Computed properties of BeCdZn2TeSe3 (Pm)

BeCdZn2TeSe3 was derived from MgCdZn2Te4 (R3m; itself made from ZnTe by substitution) by replacing 75% of the Te by Se in an ordered pattern, then replacing Mg by Be.

Method
We optimised the atoms and lattice with plane-wave HSE06 in VASP, keeping the symmetry. For comparison we relaxed it with r2SCAN (VASP) and the machine-learned potential SevenNet-0.

Computing times, on virtual CPUs of a shared Intel Xeon server
Method | k-points | One run
HSE06 (VASP) | 3×2×1 | not given
r2SCAN (VASP) | 6×4×2 | not given
GLLB-SC (GPAW) | 6×4×2 | 2.7 min on 2 CPUs
TASK (GPAW) | 6×4×2 | 14 min on 8 CPUs
r2SCAN50 (VASP) | 3×2×1 | not given
SevenNet-0 | n/a | under 1 s on 1 CPU
One run is the wall time to compute the 16-atom cell from scratch, at fixed geometry with those k-points, plus any analysis of its bands, orbitals and charges, which differs between methods. Semilocal runs correct the energies, forces and stresses of HSE06 (VASP) for a coarse k-mesh, and a single run's time leaves them out.

Spin-orbit coupling is left out of the properties listed below, though the crystal holds Te. The HSE06 k-mesh is coarse, which can put its gap about 0.1 eV off.

Properties
Property | Method and value
Band gap (eV) | HSE06 gives 1.39, r2SCAN gives 0.89
Formation energy (eV/atom) | HSE06 gives −0.713, r2SCAN gives −0.697, SevenNet-0 gives −0.594
Volume per atom (Å³) | HSE06 gives 24.28, r2SCAN gives 24.13, SevenNet-0 gives 24.71
Bulk modulus (GPa) | SevenNet-0 gives 53

In HSE06 the gap is direct; the valence edge is mainly Te p; the conduction edge is mainly Zn s and Se s. r2SCAN50 typically makes a semiconductor's gap 2.2 eV too wide. The hybrid r2SCAN50 in the program VASP disagrees on the band gap, giving 3.87 eV. PBEsol in the program GPAW disagrees on the band gap, giving 0.40 eV.

Stability
At 0 K, SevenNet-0 finds no imaginary vibration in a supercell of 32 atoms.

Structure
The crystal is monoclinic (Pm). Its primitive cell in POSCAR format:
BeCdZn2TeSe3
1.0
4.0774 0 0
0 -7.0481 0.0054
0 2.3595 -13.5196
Be Zn Cd Se Te
2 4 2 6 2
Direct
0 0.1115 0.3798
0.5 0.644 0.381
0 0.8687 0.6107
0.5 0.3677 0.5967
0.5 0.8815 0.1456
0 0.3755 0.1328
0.5 0.1144 0.8802
0 0.6423 0.8882
0 0.9304 0.7923
0 0.1755 0.5427
0.5 0.688 0.5454
0.5 0.9423 0.3294
0 0.6979 0.0819
0.5 0.1858 0.0753
0.5 0.4314 0.7909
0 0.4432 0.3271